Relaxed structures: PbBiO2F

In PbBiO2F, one Pb atom in 6 was replaced by Li, In or Sn. All runs used one cell of 30 atoms, in which the atoms and the lattice relaxed.

PbBiO2F (P21/m), relaxed in PBEsol:
{"group": "P2_1/m", "cell": {"a": 6.565, "b": 3.84, "c": 7.685, "beta": 110.8}, "sites": [["Bi", "2e", 0.2492, 0.25, 0.447], ["F", "2e", 0.1782, 0.75, 0.6466], ["O", "2e", 0.1242, 0.25, 0.1292], ["O", "2e", 0.3889, 0.75, 0.3706], ["Pb", "2e", 0.2522, 0.75, 0.0294]]}

Li substituting for Pb in PbBiO2F (P21/m), 1 in 6, relaxed in PBEsol:
30
Lattice="6.4964 -3.8389 -0.0222 -3.7608 -0.0006 -7.1403 6.4852 7.6588 -0.0152" pbc="T T T"
Pb 4.34 2.791 -6.953
Pb 4.295 6.769 -6.932
Li 3.59 -0.958 -6.588
O 3.271 4.771 -6.306
O 3.147 -2.888 -6.245
O 3.173 0.969 -6.233
F 7.054 4.94 -4.754
F 7.137 1.006 -4.667
F 0.648 0.791 -4.645
O 4.244 -0.98 -4.506
O 4.303 2.861 -4.543
O 4.295 6.725 -4.545
Bi 3.151 -2.853 -4.004
Bi 3.152 0.941 -4.011
Bi 3.15 4.765 -3.972
Bi 6.111 -0.957 -3.153
Bi 6.168 2.861 -3.241
Bi 6.13 6.699 -3.228
O 5.009 -2.912 -2.664
O 5.072 0.996 -2.694
O 4.989 4.774 -2.657
F 2.155 2.984 -2.612
F 2.153 -1.002 -2.496
F 8.696 2.708 -2.503
O 6.107 2.875 -0.97
O 5.92 -0.961 -0.933
O 6.025 6.709 -0.901
Pb 4.926 -2.873 -0.238
Pb 4.932 0.975 -0.227
Pb 4.971 4.765 -0.245

In substituting for Pb in PbBiO2F (P21/m), 1 in 6, spin-polarized, relaxed in PBEsol:
30
Lattice="6.5494 -3.8443 0.0267 -3.8441 0.0001 -7.163 6.548 7.6863 0.0273" pbc="T T T"
Pb 4.281 2.867 -6.939
Pb 4.287 6.727 -6.95
In 4.083 -0.948 -6.816
O 3.193 -2.868 -6.241
O 3.166 0.953 -6.218
O 3.174 4.797 -6.21
F 0.62 0.966 -4.604
F 7.169 0.961 -4.579
F 7.146 4.798 -4.595
O 4.266 -0.957 -4.549
O 4.251 2.878 -4.478
O 4.258 6.725 -4.487
Bi 3.148 -2.884 -3.947
Bi 3.139 0.963 -3.93
Bi 3.135 4.802 -3.943
Bi 6.162 -0.961 -3.168
Bi 6.132 2.886 -3.169
Bi 6.134 6.72 -3.174
O 5.011 -2.871 -2.636
O 5.013 0.947 -2.627
O 5.017 4.805 -2.629
F 2.14 -0.988 -2.515
F 2.09 2.858 -2.503
F 8.665 2.931 -2.492
O 6.095 -0.961 -0.886
O 6.073 2.879 -0.893
O 6.083 6.728 -0.902
Pb 4.977 -2.886 -0.195
Pb 4.94 0.976 -0.19
Pb 4.954 4.79 -0.173

Sn substituting for Pb in PbBiO2F (P21/m), 1 in 6, relaxed in PBEsol:
30
Lattice="6.5557 -3.821 -0.0008 -3.8175 0.0006 -7.1925 6.5603 7.6499 -0.0043" pbc="T T T"
Pb 4.317 2.836 -6.995
Pb 4.316 6.732 -6.991
Sn 4.227 -0.96 -6.872
O 3.187 -2.786 -6.254
O 3.21 0.877 -6.261
O 3.233 4.784 -6.285
O 4.267 -0.968 -4.584
F 0.614 0.944 -4.638
F 7.176 0.99 -4.648
F 7.141 4.757 -4.636
O 4.288 2.854 -4.543
O 4.29 6.728 -4.537
Bi 3.142 -2.857 -3.964
Bi 3.148 0.952 -3.976
Bi 3.158 4.781 -4.008
Bi 6.182 -0.954 -3.221
Bi 6.15 2.869 -3.204
Bi 6.145 6.699 -3.207
O 5.015 -2.84 -2.658
O 5.018 0.931 -2.66
F 2.103 2.895 -2.71
O 5.021 4.785 -2.658
F 2.162 -0.965 -2.52
F 8.683 2.87 -2.532
O 6.201 -0.967 -0.93
O 6.077 2.844 -0.903
O 6.092 6.733 -0.921
Pb 4.981 -2.834 -0.227
Pb 4.964 0.934 -0.223
Pb 4.972 4.777 -0.2
